Computed properties of Mo2PtC (P-3m1)

The starting structure is a calculated one from the Alexandria database (agm003632200).

r2SCAN: meta-GGA DFT (our DFT code), gave the structure
HSE06: hybrid DFT (our DFT code), at the r2SCAN geometry
PBEsol: plane-wave DFT (our DFT code), relaxed for itself
PET-OMAD-S: machine-learned potential, relaxed for itself

Computing times, on virtual CPUs of a shared AMD EPYC server
Method | k-points | One run
r2SCAN (our DFT code) | 14×14×5 | 32 s on 1 CPU
r2SCAN (VASP) | 14×14×5 | not given
PBEsol (our DFT code) | 14×14×5 | 24 s on 1 CPU
v2-sregTM (VASP) | 14×14×5 | not given
r2SCAN+SOC (our DFT code) | 14×14×5 | 58 s on 1 CPU
HSE06 (our DFT code) | 13×13×5 | 28 s on 4 CPUs
HSE12s (our DFT code) | 13×13×5 | 33 s on 4 CPUs
PET-OMAD-S | n/a | under 1 s on 1 CPU
One run is the wall time to compute the 4-atom cell from scratch, at fixed geometry with those k-points, plus any analysis of its bands, orbitals and charges, which differs between methods.

The formation energy's elemental references include diamond-cubic C. HSE06 tends to make a metal's bands too wide and its moments too large, so a GGA is often nearer to measurement. The density of states is a broadened average over interpolated bands, and can be 20% or more from the value at the Fermi level itself.

The crystal is trigonal (P-3m1). Its primitive cell in JSON:
{"lattice_angstrom": [[1.4559, 2.5218, 0.0], [-2.9119, 0.0, 0.0], [0.0, 0.0, 7.053]], "species": ["C", "Mo", "Mo", "Pt"], "fractional": [[0.0, 0.0, 0.5], [0.6667, 0.3333, 0.3189], [0.3333, 0.6667, 0.6811], [0.0, 0.0, 0.0]]}

Property | r2SCAN | HSE06 | PBEsol | PET-OMAD-S
Formation energy (eV/atom) | −0.173 | n/a | −0.205 | −0.190
Volume per atom (Å³) | 12.95 | n/a | 12.74 | 12.79
Bulk modulus (GPa) | n/a | n/a | 293 | 269
Density of states at E_F (states/eV per atom) | 0.71 | 0.55 | 0.73 | n/a
Shear modulus (GPa) | n/a | n/a | 130 | 121
Debye temperature from elasticity (K) | n/a | n/a | 451 | 435
Highest phonon at Γ (cm⁻¹) | n/a | n/a | 684 | 700

It has no band gap in r2SCAN, and the states at the Fermi level are mainly Mo d. It has none in HSE06 or HSE12s either.

At 0 K, PBEsol finds no imaginary vibration at the zone centre.